CuGaW2O6 (R3)

CuGaW2O6 was built from CuGaSn2O6 (R3; itself made from CdSnO3 by substitution) by replacing Sn by W.

How was it computed?
The geometry is from r2SCAN (our DFT code, 500 eV cutoff) under symmetry constraints. Values from the hybrid HSE06 (our DFT code), the hybrid HSEsol+SOC (our DFT code) and rVV10+U (VASP; U = 7 eV on Cu d) follow a separate relaxation.

Computing times, on virtual CPUs of a shared AMD EPYC server
Method | k-points | One run
r2SCAN (our DFT code) | 7×7×7 | 90 s on 1 CPU
rVV10+U (VASP) | 7×7×7 | not given
MS-PBEl (VASP) | 7×7×7 | not given
r2SCAN (our DFT code, second run) | 7×7×7 | 52 s on 1 CPU
HSE06 (our DFT code) | 7×7×7 | 1.8 min on 6 CPUs
HSEsol+SOC (our DFT code) | 7×7×7 | 5.8 min on 16 CPUs
One run is the wall time to compute the 10-atom cell from scratch, at fixed geometry with those k-points, plus any analysis of its bands, orbitals and charges, which differs between methods.

The cell's proportions changed by 22% as it relaxed. HSE06 tends to make a metal's bands too wide and its moments too large, so a GGA is often nearer to measurement. HSEsol+SOC tends to make a metal's bands too wide and its moments too large, so a GGA is often nearer to measurement. HSEsol is HSE06's screened hybrid on PBEsol in place of PBE. The density of states is a broadened average over interpolated bands, and can be 20% or more from the value at the Fermi level itself.

Where are the atoms?
The crystal is trigonal, R3 (No. 146, hexagonal axes), with a = 4.849 Å, c = 15.376 Å. Its sites are O 9b (0.3216, 0.3303, 0.2497), 9b (0.3520, 0.0349, 0.0814); Cu 3a (0, 0, 0.3544); Ga 3a (0, 0, 0.6510); W 3a (0, 0, 0.8402), 3a (0, 0, 0.1610).

What does the calculation predict?
Property | Method and value
Formation energy (eV/atom) | r2SCAN gives −1.591, HSE06 gives −1.378
Volume per atom (Å³) | r2SCAN gives 10.44, HSE06 gives 10.50, HSEsol+SOC gives 10.25, rVV10+U gives 11.18
Density of states at E_F (states/eV per atom) | r2SCAN gives 0.52, HSE06 gives 0.38, HSEsol+SOC gives 0.35, rVV10+U gives 0.53
Highest phonon at Γ (cm⁻¹) | r2SCAN gives 670

It has no band gap in r2SCAN, and the states at the Fermi level are mainly W d and O p. It has none in HSE06 or HSEsol+SOC either. The machine-learned potential SevenNet-l3i5 has no result, as it relaxes the crystal to another structure.

What is known of its stability?
At 0 K, r2SCAN finds it unstable, with imaginary vibration at the zone centre (down to 233i cm⁻¹).